Computed properties of Sn4SeSTe2 (P2/m)

This crystal was derived from Pb2SeTe (R-3m; itself made from PbSe by substitution) by replacing 50% of the Se by S in an ordered pattern, then replacing Pb by Sn.

Structure relaxed by PBEsol in our DFT code. Relaxed separately: the machine-learned potential MACE-MPA-0.

Computing times, on virtual CPUs of a shared Intel Xeon (Granite Rapids) server
Method | k-points | One run
PBEsol (our DFT code) | 5×8×5 | 2.9 min on 1 CPU
r2SCAN (our DFT code) | 5×8×5 | 2.7 min on 1 CPU
HSEsol (our DFT code) | 3×4×3 | 5.7 min on 1 CPU
MACE-MPA-0 | n/a | under 1 s on 1 CPU
One run is the wall time to compute the 8-atom cell from scratch, at fixed geometry with those k-points, plus any analysis of its bands, orbitals and charges, which differs between methods.

The formation energy's elemental references include the S8 molecule.

data_Sn4SeSTe2
_symmetry_space_group_name_H-M 'P2/m'
_symmetry_Int_Tables_number 10
_cell_length_a 7.399
_cell_length_b 4.297
_cell_length_c 7.444
_cell_angle_alpha 90
_cell_angle_beta 109.63
_cell_angle_gamma 90
loop_
_atom_site_label
_atom_site_fract_x
_atom_site_fract_y
_atom_site_fract_z
S1 0.5 0 0.5
Se1 0.5 0.5 0
Te1 0 0 0
Te2 0 0.5 0.5
Sn1 0.7287 0 0.2482
Sn2 0.274 0.5 0.2629

The polar vibrations of monochalcogenides of Ge, Sn or Pb are sensitive to the pseudopotential, the basis and, with a narrow gap or none, the k-mesh. Under one functional, two programs can differ on them by tens of cm⁻¹, and even on whether the cell is stable, so a difference between methods needn't come from the functional. At 0 K, local-orbital PBE in the program CP2K finds it unstable, with imaginary vibration at the zone centre (down to 64i cm⁻¹).

Property | PBEsol | MACE-MPA-0
Formation energy (eV/atom) | −0.362 | −0.356
Volume per atom (Å³) | 27.86 | 29.47
Bulk modulus (GPa) | 52 | 43
Shear modulus (GPa) | 31 | 20
Debye temperature from elasticity (K) | 242 | 199
Highest TO phonon at Γ (cm⁻¹) | n/a | 142

It has no band gap in PBEsol.